Relaxed structures: Zr4RuAlC2

Films of Zr4RuAlC2 with (11-20) faces were cut to different thicknesses. Each has the bulk's composition, and bare surfaces. Indices refer to the conventional cell of the ordered crystal (P-6m2). The in-plane lattice was held at the bulk's, and all atoms relaxed.

The (11-20) surface of Zr4RuAlC2 (P-6m2), 4.9 Å film, relaxed in r2SCAN:
24
Lattice="14.1291 0 0 0 5.6842 0 0 0 16.2452" pbc="T T F"
Zr 4.604 0.832 6.535
Zr 9.525 0.832 6.535
Zr 2.086 2.969 6.557
Zr 12.043 2.969 6.557
C 3.435 4.729 6.59
C 10.694 4.729 6.59
Ru 0 1.271 6.848
Al 7.065 2.468 6.783
Zr 2.047 0.021 8.123
Al 7.065 0.03 8.123
Zr 12.082 0.021 8.123
C 3.412 1.939 8.123
C 10.717 1.939 8.123
Ru 0 3.694 8.123
Zr 4.719 3.8 8.123
Zr 9.41 3.8 8.123
Ru 0 1.271 9.397
Al 7.065 2.468 9.462
Zr 4.604 0.832 9.711
Zr 9.525 0.832 9.711
Zr 2.086 2.969 9.688
Zr 12.043 2.969 9.688
C 3.435 4.729 9.655
C 10.694 4.729 9.655

The (11-20) surface of Zr4RuAlC2 (P-6m2), 4.9 Å film, relaxed in PBEsol:
24
Lattice="14.0805 0 0 0 5.6208 0 0 0 16.2452" pbc="T T F"
Zr 4.591 0.837 6.548
Zr 9.489 0.837 6.548
Zr 2.083 2.92 6.574
Zr 11.997 2.92 6.574
C 3.423 4.676 6.595
C 10.657 4.676 6.595
Al 7.04 2.481 6.784
Ru 0 1.233 6.86
Zr 2.053 0.024 8.123
Al 7.04 0.006 8.123
Zr 12.028 0.024 8.123
C 3.397 1.915 8.123
C 10.683 1.915 8.123
Ru 0 3.643 8.123
Zr 4.698 3.762 8.123
Zr 9.383 3.762 8.123
Ru 0 1.233 9.385
Al 7.04 2.481 9.461
C 3.423 4.676 9.65
C 10.657 4.676 9.65
Zr 4.591 0.837 9.697
Zr 9.489 0.837 9.697
Zr 2.083 2.92 9.671
Zr 11.997 2.92 9.671

The (11-20) surface of Zr4RuAlC2 (P-6m2), 6.5 Å film, relaxed in r2SCAN:
32
Lattice="14.1291 0 0 0 5.6842 0 0 0 17.8678" pbc="T T F"
Zr 4.651 0.824 6.465
Zr 9.478 0.824 6.465
Zr 2.164 2.999 6.502
Zr 11.965 2.999 6.502
C 3.509 4.709 6.597
C 10.62 4.709 6.597
Al 7.065 2.358 7.2
Ru 0 1.475 7.626
Ru 0 3.953 7.809
Al 7.065 5.521 7.914
C 3.465 1.893 7.977
C 10.664 1.893 7.977
Zr 2.128 5.662 8.127
Zr 12.001 5.662 8.127
Zr 4.75 3.786 8.153
Zr 9.379 3.786 8.153
Zr 4.75 0.944 9.714
Zr 9.379 0.944 9.714
Zr 2.128 2.82 9.741
Zr 12.001 2.82 9.741
C 3.465 4.736 9.891
C 10.664 4.736 9.891
Al 7.065 2.679 9.954
Ru 0 1.111 10.059
Ru 0 4.317 10.242
Al 7.065 5.2 10.668
C 3.509 1.867 11.271
C 10.62 1.867 11.271
Zr 2.164 0.157 11.366
Zr 11.965 0.157 11.366
Zr 4.651 3.666 11.403
Zr 9.478 3.666 11.403

The (11-20) surface of Zr4RuAlC2 (P-6m2), 6.5 Å film, relaxed in PBEsol:
32
Lattice="14.0805 0 0 0 5.6208 0 0 0 17.8678" pbc="T T F"
Zr 4.626 0.83 6.483
Zr 9.454 0.83 6.483
Zr 2.169 2.945 6.516
Zr 11.912 2.945 6.516
C 3.494 4.654 6.604
C 10.586 4.654 6.604
Al 7.04 2.353 7.205
Ru 0 1.468 7.678
Ru 0 3.931 7.782
Al 7.04 5.448 7.898
C 3.451 1.868 7.999
C 10.629 1.868 7.999
Zr 2.131 5.589 8.141
Zr 11.949 5.589 8.141
Zr 4.723 3.744 8.163
Zr 9.357 3.744 8.163
Zr 4.723 0.934 9.705
Zr 9.357 0.934 9.705
Zr 2.131 2.778 9.727
Zr 11.949 2.778 9.727
C 3.451 4.679 9.869
C 10.629 4.679 9.869
Al 7.04 2.638 9.97
Ru 0 1.12 10.086
Ru 0 4.278 10.19
Al 7.04 5.164 10.662
C 3.494 1.843 11.264
C 10.586 1.843 11.264
Zr 2.169 0.135 11.352
Zr 11.912 0.135 11.352
Zr 4.626 3.64 11.385
Zr 9.454 3.64 11.385

The (11-20) surface of Zr4RuAlC2 (P-6m2), 8.1 Å film, relaxed in r2SCAN:
40
Lattice="14.1291 0 0 0 5.6842 0 0 0 19.4904" pbc="T T F"
Zr 4.644 0.825 6.437
Zr 9.485 0.825 6.437
C 3.444 4.729 6.545
C 10.686 4.729 6.545
Zr 2.071 2.987 6.553
Zr 12.059 2.987 6.553
Al 7.065 2.275 7.306
Ru 0 1.562 7.465
Al 7.065 5.448 7.888
C 3.459 1.906 7.992
C 10.67 1.906 7.992
Zr 2.172 0.019 8.102
Zr 11.957 0.019 8.102
Zr 4.698 3.773 8.073
Zr 9.432 3.773 8.073
Ru 0 3.971 8.252
Ru 0 0.399 9.745
Zr 4.848 0.958 9.745
Zr 9.281 0.958 9.745
Zr 2.115 2.816 9.745
Zr 12.014 2.816 9.745
Al 7.065 3.323 9.745
C 3.497 4.736 9.745
C 10.632 4.736 9.745
Ru 0 3.971 11.238
Zr 2.172 0.019 11.388
Zr 11.957 0.019 11.388
Zr 4.698 3.773 11.417
Zr 9.432 3.773 11.417
C 3.459 1.906 11.498
C 10.67 1.906 11.498
Al 7.065 5.448 11.603
Ru 0 1.562 12.026
Al 7.065 2.275 12.185
Zr 2.071 2.987 12.938
Zr 12.059 2.987 12.938
C 3.444 4.729 12.946
C 10.686 4.729 12.946
Zr 4.644 0.825 13.054
Zr 9.485 0.825 13.054

The (11-20) surface of Zr4RuAlC2 (P-6m2), 8.1 Å film, relaxed in PBEsol:
40
Lattice="14.0805 0 0 0 5.6208 0 0 0 19.4904" pbc="T T F"
Zr 4.618 0.832 6.461
Zr 9.462 0.832 6.461
Zr 2.083 2.927 6.584
Zr 11.997 2.927 6.584
C 3.434 4.67 6.562
C 10.647 4.67 6.562
Al 7.04 2.298 7.246
Ru 0 1.551 7.494
Al 7.04 5.411 7.922
C 3.454 1.878 8.03
C 10.627 1.878 8.03
Zr 2.168 0.008 8.107
Zr 11.912 0.008 8.107
Zr 4.688 3.736 8.084
Zr 9.392 3.736 8.084
Ru 0 3.937 8.288
Ru 0 0.423 9.745
Zr 4.798 0.949 9.745
Zr 9.282 0.949 9.745
Zr 2.123 2.78 9.745
Zr 11.957 2.78 9.745
Al 7.04 3.215 9.745
C 3.482 4.678 9.745
C 10.599 4.678 9.745
Ru 0 3.937 11.202
Zr 2.168 0.008 11.384
Zr 11.912 0.008 11.384
Zr 4.688 3.736 11.407
Zr 9.392 3.736 11.407
C 3.454 1.878 11.461
C 10.627 1.878 11.461
Al 7.04 5.411 11.569
Ru 0 1.551 11.996
Al 7.04 2.298 12.245
Zr 2.083 2.927 12.906
Zr 11.997 2.927 12.906
C 3.434 4.67 12.928
C 10.647 4.67 12.928
Zr 4.618 0.832 13.029
Zr 9.462 0.832 13.029
